Computed properties of Zr3Pd4P4 (I-42m)

This crystal was modelled from Zr3Pd4Sb4 (I-42m) by replacing Sb by P.

Method
We optimised the atoms and lattice with plane-wave r2SCAN in VASP, keeping the symmetry. We then ran the hybrid HSE06 (VASP) on the result. For comparison we relaxed it with PBEsol (VASP).

Computing times, on virtual CPUs of a shared Intel Xeon server
Method | k-points | One run
r2SCAN (VASP) | 7×7×7 | not given
PBEsol (VASP) | 7×7×7 | not given
HSE06 (VASP) | 6×6×6 | not given
PBEsol+DMFT (w2dynamics) | 6×6×6 | 7.3 min on 8 CPUs
One run is the wall time to compute the 11-atom cell from scratch, at fixed geometry with those k-points, plus any analysis of its bands, orbitals and charges, which differs between methods. HSE06 (VASP) takes its exact exchange from every second k-point along each axis. DMFT's k-points and times are for primitive cells, which can have fewer atoms, and one run covers its bands and all the iterations of its loop.

An atom moved by 0.8 Å as the cell relaxed, so its bonds may not be those that it was built with. A machine-learned potential finds that this structure, once disturbed, distorts and gains at least 42 meV per atom. The formation energy's elemental references include orthorhombic P. HSE06 tends to make a metal's bands too wide and its moments too large, so a GGA is often nearer to measurement. The density of states is a broadened average over interpolated bands, and can be 20% or more from the value at the Fermi level itself.

Structure
The crystal is tetragonal (I-42m). Its primitive cell in POSCAR format:
Zr3Pd4P4
1.0
-2.8763 2.8763 5.7641
2.8763 -2.8763 5.7641
2.8763 2.8763 -5.7641
Zr Pd P
3 4 4
Direct
0 0 0
0.25 0.75 0.5
0.75 0.25 0.5
0.7668 0.4241 0
0.5759 0.5759 0.3428
0.4241 0.7668 0
0.2332 0.2332 0.6572
0 0.5 0.5
0.5 0 0.5
0.2329 0.2329 0
0.7671 0.7671 0

Properties
Property | r2SCAN | HSE06 | PBEsol
Formation energy (eV/atom) | −0.914 | n/a | −0.882
Volume per atom (Å³) | 17.34 | n/a | 16.89
Density of states within 0.4 eV of E_F (states/eV per atom) | 0.27 | 0.16 | 0.32

It has no band gap in r2SCAN, and the states at the Fermi level are mainly Pd d and Zr d. It has none in HSE06 either. Dynamical mean-field theory (PBEsol+DMFT in w2dynamics; U = 5.1 eV and J = 0.7 eV on Pd d; a static U of 2 eV on P p) describes the paramagnet at 600 K. Such results depend on U and J, and some true Mott insulators stay metals. The paramagnet is a Fermi liquid. It has a mass enhancement of 1.0 and no large unscreened d moment.

Stability
At 0 K, the machine-learned potential PET-MAD-S 1.6 finds it unstable, with imaginary vibration at the zone centre (down to 65i cm⁻¹).